Orthorhombic BaInAs from first principles

The starting structure is a calculated one from the Open Quantum Materials Database.

The geometry is from r2SCAN (our DFT code, 500 eV cutoff) under symmetry constraints. Single-point runs followed with the hybrid HSE06 (our DFT code). Values from PBEsol (our DFT code) and the machine-learned potential PET-OMat-S follow a separate relaxation.

Computing times, on virtual CPUs of a shared AMD EPYC server
Method | k-points | One run
r2SCAN (our DFT code) | 4×6×3 | 90 s on 1 CPU
r2SCAN (VASP) | 4×6×3 | not given
PBEsol (our DFT code) | 4×6×3 | 59 s on 1 CPU
r2SCAN+SOC (our DFT code) | 4×6×3 | 79 s on 4 CPUs
OFR2 (VASP) | 4×6×3 | not given
r2SCAN-L (VASP) | 4×6×3 | not given
HSE06 (our DFT code) | 4×6×3 | 2.8 min on 6 CPUs
PET-OMat-S | n/a | under 1 s on 1 CPU
One run is the wall time to compute the 12-atom cell from scratch, at fixed geometry with those k-points, plus any analysis of its bands, orbitals and charges, which differs between methods.

HSE06 tends to make a metal's bands too wide and its moments too large, so a GGA is often nearer to measurement. The density of states is a broadened average over interpolated bands, and can be 20% or more from the value at the Fermi level itself.

The crystal is orthorhombic, Pnma (No. 62), with a = 7.944 Å, b = 5.066 Å, c = 9.619 Å. Its sites are As 4c (0.157, 1/4, 0.178); In 4c (0.491, 1/4, 0.077); Ba 4c (0.133, 1/4, 0.838).

Property | Method and value
Formation energy (eV/atom) | r2SCAN gives −1.013, PBEsol gives −0.822, PET-OMat-S gives −0.797
Volume per atom (Å³) | r2SCAN gives 32.26, PBEsol gives 30.95, PET-OMat-S gives 33.20
Bulk modulus (GPa) | PBEsol gives 38, PET-OMat-S gives 33
Density of states within 0.4 eV of E_F (states/eV per atom) | r2SCAN gives 0.19, HSE06 gives 0.15, PBEsol gives 0.23
Highest phonon at Γ (cm⁻¹) | PBEsol gives 192, PET-OMat-S gives 177

It has no band gap in r2SCAN. It has none in HSE06 either.

At 0 K, PBEsol finds no imaginary vibration at the zone centre.